Relaxed structures: ZnS

In ZnS, one Zn atom in 16 (site 2 of 2) was replaced by Ru or Sn. All runs used one cell of 32 atoms, in which the atoms and the lattice relaxed.

Ru substituting for Zn (site 2 of 2) in ZnS (P63mc), 1 in 16, spin-polarized, relaxed in r2SCAN (our DFT code):
{"group": "P3m1", "cell": {"a": 7.603, "c": 12.523}, "sites": [["Ru", "1a", 0, 0, 0.25], ["S", "1a", 0, 0, 0.4418], ["S", "1b", "1/3", "2/3", 0.1872], ["S", "1b", "1/3", "2/3", 0.6863], ["S", "1c", "2/3", "1/3", 0.9369], ["S", "3d", 0.1669, 0.3338, 0.9372], ["S", "3d", 0.3315, 0.1657, 0.1855], ["S", "3d", 0.3339, 0.167, 0.688], ["S", "3d", 0.5003, 0.0007, 0.4371], ["Zn", "1b", "1/3", "2/3", 0.0007], ["Zn", "1b", "1/3", "2/3", 0.4995], ["Zn", "1c", "2/3", "1/3", 0.7507], ["Zn", "3d", 0.1669, 0.3338, 0.7502], ["Zn", "3d", 0.3337, 0.1668, 0.9989], ["Zn", "3d", 0.3338, 0.1669, 0.5017], ["Zn", "3d", 0.5004, 0.0007, 0.2503]]}

Ru substituting for Zn (site 2 of 2) in ZnS (P63mc), 1 in 16, spin-polarized, relaxed in PBEsol (our DFT code):
{"group": "P3m1", "cell": {"a": 7.555, "c": 12.421}, "sites": [["Ru", "1a", 0, 0, 0.2486], ["S", "1a", 0, 0, 0.4375], ["S", "1b", "1/3", "2/3", 0.1873], ["S", "1b", "1/3", "2/3", 0.6868], ["S", "1c", "2/3", "1/3", 0.9372], ["S", "3d", 0.1668, 0.3335, 0.9376], ["S", "3d", 0.3291, 0.1646, 0.1867], ["S", "3d", 0.3333, 0.1667, 0.6876], ["S", "3d", 0.5002, 0.0005, 0.4373], ["Zn", "1b", "1/3", "2/3", 0.0007], ["Zn", "1b", "1/3", "2/3", 0.4998], ["Zn", "1c", "2/3", "1/3", 0.7502], ["Zn", "3d", 0.1669, 0.3337, 0.7504], ["Zn", "3d", 0.333, 0.1665, 0.501], ["Zn", "3d", 0.3336, 0.1668, 0.9997], ["Zn", "3d", 0.5004, 0.0008, 0.2503]]}

Ru substituting for Zn (site 2 of 2) in ZnS (P63mc), 1 in 16, spin-polarized, relaxed in r2SCAN+rVV10 (our DFT code):
{"group": "P3m1", "cell": {"a": 7.572, "c": 12.479}, "sites": [["Ru", "1a", 0, 0, 0.2503], ["S", "1a", 0, 0, 0.4419], ["S", "1b", "1/3", "2/3", 0.1873], ["S", "1b", "1/3", "2/3", 0.6862], ["S", "1c", "2/3", "1/3", 0.9369], ["S", "3d", 0.1669, 0.3338, 0.9372], ["S", "3d", 0.3316, 0.1658, 0.1854], ["S", "3d", 0.3339, 0.1669, 0.688], ["S", "3d", 0.5004, 0.0007, 0.437], ["Zn", "1b", "1/3", "2/3", 0.0008], ["Zn", "1b", "1/3", "2/3", 0.4995], ["Zn", "1c", "2/3", "1/3", 0.7507], ["Zn", "3d", 0.1669, 0.3339, 0.7503], ["Zn", "3d", 0.3337, 0.1668, 0.999], ["Zn", "3d", 0.334, 0.167, 0.5018], ["Zn", "3d", 0.5004, 0.0008, 0.2503]]}

Ru substituting for Zn (site 2 of 2) in ZnS (P63mc), 1 in 16, spin-polarized, relaxed in HSE06 (VASP):
{"group": "P3m1", "cell": {"a": 7.651, "c": 12.596}, "sites": [["Ru", "1a", 0, 0, 0.2498], ["S", "1a", 0, 0, 0.4415], ["S", "1b", "1/3", "2/3", 0.1872], ["S", "1b", "1/3", "2/3", 0.6864], ["S", "1c", "2/3", "1/3", 0.9373], ["S", "3d", 0.1669, 0.3338, 0.9372], ["S", "3d", 0.3308, 0.1654, 0.1856], ["S", "3d", 0.334, 0.167, 0.6881], ["S", "3d", 0.5003, 0.0007, 0.4372], ["Zn", "1b", "1/3", "2/3", 0.0004], ["Zn", "1b", "1/3", "2/3", 0.4995], ["Zn", "1c", "2/3", "1/3", 0.7507], ["Zn", "3d", 0.1669, 0.3338, 0.7501], ["Zn", "3d", 0.3334, 0.1667, 0.9988], ["Zn", "3d", 0.3335, 0.1667, 0.5015], ["Zn", "3d", 0.5001, 0.0002, 0.2505]]}

Sn substituting for Zn (site 2 of 2) in ZnS (P63mc), 1 in 16, relaxed in r2SCAN (our DFT code):
{"group": "P3m1", "cell": {"a": 7.655, "c": 12.762}, "sites": [["S", "1a", 0, 0, 0.4912], ["S", "1b", "1/3", "2/3", 0.1861], ["S", "1b", "1/3", "2/3", 0.682], ["S", "1c", "2/3", "1/3", 0.9347], ["S", "3d", 0.1679, 0.3358, 0.9336], ["S", "3d", 0.3406, 0.1703, 0.6924], ["S", "3d", 0.3536, 0.1768, 0.1737], ["S", "3d", 0.5012, 0.0024, 0.4341], ["Sn", "1a", 0, 0, 0.2689], ["Zn", "1b", "1/3", "2/3", 0.4969], ["Zn", "1b", "1/3", "2/3", 0.9998], ["Zn", "1c", "2/3", "1/3", 0.7554], ["Zn", "3d", 0.1672, 0.3343, 0.7476], ["Zn", "3d", 0.334, 0.167, 0.9909], ["Zn", "3d", 0.3438, 0.1719, 0.5084], ["Zn", "3d", 0.5012, 0.0023, 0.2475]]}

Sn substituting for Zn (site 2 of 2) in ZnS (P63mc), 1 in 16, relaxed in PBEsol (our DFT code):
{"group": "P3m1", "cell": {"a": 7.61, "c": 12.662}, "sites": [["S", "1a", 0, 0, 0.492], ["S", "1b", "1/3", "2/3", 0.186], ["S", "1b", "1/3", "2/3", 0.6822], ["S", "1c", "2/3", "1/3", 0.9351], ["S", "3d", 0.1679, 0.3358, 0.9335], ["S", "3d", 0.3405, 0.1702, 0.6919], ["S", "3d", 0.3539, 0.177, 0.1741], ["S", "3d", 0.501, 0.002, 0.434], ["Sn", "1a", 0, 0, 0.2708], ["Zn", "1b", "1/3", "2/3", 0.4972], ["Zn", "1b", "1/3", "2/3", 0.9997], ["Zn", "1c", "2/3", "1/3", 0.7553], ["Zn", "3d", 0.1671, 0.3341, 0.7474], ["Zn", "3d", 0.3337, 0.1669, 0.9912], ["Zn", "3d", 0.3449, 0.1725, 0.5077], ["Zn", "3d", 0.501, 0.002, 0.2474]]}

Sn substituting for Zn (site 2 of 2) in ZnS (P63mc), 1 in 16, relaxed in r2SCAN+rVV10 (our DFT code):
{"group": "P3m1", "cell": {"a": 7.62, "c": 12.718}, "sites": [["S", "1a", 0, 0, 0.4934], ["S", "1b", "1/3", "2/3", 0.1858], ["S", "1b", "1/3", "2/3", 0.6815], ["S", "1c", "2/3", "1/3", 0.9355], ["S", "3d", 0.168, 0.3361, 0.9332], ["S", "3d", 0.3412, 0.1706, 0.6925], ["S", "3d", 0.3522, 0.1761, 0.1736], ["S", "3d", 0.5012, 0.0024, 0.4336], ["Sn", "1a", 0, 0, 0.2707], ["Zn", "1b", "1/3", "2/3", 0.4967], ["Zn", "1b", "1/3", "2/3", 0.9999], ["Zn", "1c", "2/3", "1/3", 0.7563], ["Zn", "3d", 0.1671, 0.3342, 0.7473], ["Zn", "3d", 0.3333, 0.1666, 0.9909], ["Zn", "3d", 0.3446, 0.1723, 0.5083], ["Zn", "3d", 0.5012, 0.0024, 0.2473]]}

Sn substituting for Zn (site 2 of 2) in ZnS (P63mc), 1 in 16, relaxed in HSE06 (our DFT code):
{"group": "P3m1", "cell": {"a": 7.709, "c": 12.83}, "sites": [["S", "1a", 0, 0, 0.4885], ["S", "1b", "1/3", "2/3", 0.1864], ["S", "1b", "1/3", "2/3", 0.6826], ["S", "1c", "2/3", "1/3", 0.9344], ["S", "3d", 0.1678, 0.3357, 0.934], ["S", "3d", 0.3399, 0.1699, 0.6924], ["S", "3d", 0.3538, 0.1769, 0.1741], ["S", "3d", 0.5012, 0.0024, 0.4346], ["Sn", "1a", 0, 0, 0.2668], ["Zn", "1b", "1/3", "2/3", 0.497], ["Zn", "1b", "1/3", "2/3", 0.9997], ["Zn", "1c", "2/3", "1/3", 0.7546], ["Zn", "3d", 0.1672, 0.3344, 0.7479], ["Zn", "3d", 0.3345, 0.1672, 0.9909], ["Zn", "3d", 0.3428, 0.1714, 0.5082], ["Zn", "3d", 0.5011, 0.0021, 0.2478]]}

Sn substituting for Zn (site 2 of 2) in ZnS (P63mc), 1 in 16, relaxed in HISS (our DFT code):
{"group": "P3m1", "cell": {"a": 7.652, "c": 12.769}, "sites": [["S", "1a", 0, 0, 0.4914], ["S", "1b", "1/3", "2/3", 0.1861], ["S", "1b", "1/3", "2/3", 0.6822], ["S", "1c", "2/3", "1/3", 0.9348], ["S", "3d", 0.1679, 0.3358, 0.9337], ["S", "3d", 0.3405, 0.1703, 0.6926], ["S", "3d", 0.3524, 0.1762, 0.1738], ["S", "3d", 0.5012, 0.0025, 0.4343], ["Sn", "1a", 0, 0, 0.2671], ["Zn", "1b", "1/3", "2/3", 0.4969], ["Zn", "1b", "1/3", "2/3", 0.9995], ["Zn", "1c", "2/3", "1/3", 0.7553], ["Zn", "3d", 0.1671, 0.3343, 0.7476], ["Zn", "3d", 0.3341, 0.1671, 0.9907], ["Zn", "3d", 0.343, 0.1715, 0.5084], ["Zn", "3d", 0.501, 0.002, 0.2477]]}

Sn substituting for Zn (site 2 of 2) in ZnS (P63mc), 1 in 16, relaxed in LDA (CP2K):
{"group": "P3m1", "cell": {"a": 7.537, "c": 12.559}, "sites": [["S", "1a", 0, 0, 0.4932], ["S", "1b", "1/3", "2/3", 0.1856], ["S", "1b", "1/3", "2/3", 0.682], ["S", "1c", "2/3", "1/3", 0.9356], ["S", "3d", 0.1679, 0.3359, 0.9332], ["S", "3d", 0.3408, 0.1704, 0.6918], ["S", "3d", 0.3531, 0.1765, 0.1741], ["S", "3d", 0.5009, 0.0018, 0.4338], ["Sn", "1a", 0, 0, 0.2717], ["Zn", "1b", "1/3", "2/3", 0.4972], ["Zn", "1b", "1/3", "2/3", 0.9997], ["Zn", "1c", "2/3", "1/3", 0.7559], ["Zn", "3d", 0.1671, 0.3341, 0.7472], ["Zn", "3d", 0.3332, 0.1666, 0.9914], ["Zn", "3d", 0.3455, 0.1728, 0.5076], ["Zn", "3d", 0.5009, 0.0019, 0.2474]]}
